Computed properties of Ca2Al2Se5 (Ima2)

Ca2Al2Se5 was modelled from Ca2Al2O5 (Ima2) by replacing O by Se.

The geometry is from r2SCAN (our DFT code, 500 eV cutoff) under symmetry constraints. Values from the hybrid HSE06 (our DFT code), PBEsol (our DFT code) and the machine-learned potential MACE-MPA-0 follow a separate relaxation.

Computing times, on virtual CPUs of a shared AMD EPYC server
Method | k-points | One run
r2SCAN (our DFT code) | 4×4×4 | 2.1 min on 2 CPUs
PBEsol (our DFT code) | 4×4×4 | 2.4 min on 1 CPU
MS-B86bl (VASP) | 4×4×4 | not given
r2SCAN+D4 (our DFT code) | 4×4×4 | 88 s on 1 CPU
r2SCAN0 (our DFT code) | 3×3×3 | 2.2 min on 4 CPUs
HSE06 (our DFT code) | 3×3×3 | 90 s on 4 CPUs
MACE-MPA-0 | n/a | under 1 s on 1 CPU
One run is the wall time to compute the 18-atom cell from scratch, at fixed geometry with those k-points, plus any analysis of its bands, orbitals and charges, which differs between methods. Semilocal runs correct the energies, forces and stresses of r2SCAN0 (our DFT code) and HSE06 (our DFT code) for a coarse k-mesh, and a single run's time leaves them out.

The HSE06 k-mesh is coarse, which can put its gap about 0.05 eV off.

{"space_group": "Ima2 (No. 46)", "abc_angstrom": [17.476, 7.298, 6.929], "angles": [90, 90, 90], "sites": [["Se", "4b", 0.25, 0.109, 0.1007], ["Se", "8c", 0.0268, 0.2343, 0.256], ["Se", "8c", 0.1435, 0.584, 0.063], ["Al", "4a", 0, 0, 0.5102], ["Al", "4b", 0.25, 0.09, 0.4553], ["Ca", "8c", 0.1007, 0.5421, 0.4805]]}

Ca has 7 Se at 2.89 to 3.25 Å.

Property | r2SCAN | HSE06 | PBEsol | MACE-MPA-0
Band gap (eV) | 1.20 | 1.51 | 0.92 | n/a
Formation energy (eV/atom) | −1.483 | −1.431 | −1.285 | −1.301
Volume per atom (Å³) | 24.55 | 24.56 | 24.00 | 25.06
Bulk modulus (GPa) | n/a | n/a | 52 | 49
Harmonic-mean electron mass (m_e) | 0.404 | 0.394 | 0.423 | n/a
Harmonic-mean hole mass (m_e) | n/a | 0.51 | n/a | n/a
Shear modulus (GPa) | n/a | n/a | 20 | 21

In r2SCAN the gap is direct; the valence edge is mainly Se p; the conduction edge is mainly Al s and Se p. r2SCAN0 typically makes a semiconductor's gap 0.7 eV too wide. The hybrid r2SCAN0 in our DFT code disagrees on the band gap, giving 2.42 eV.

At 0 K, r2SCAN finds a vibration that is very soft or unstable, though PBEsol finds no imaginary vibration at the zone centre.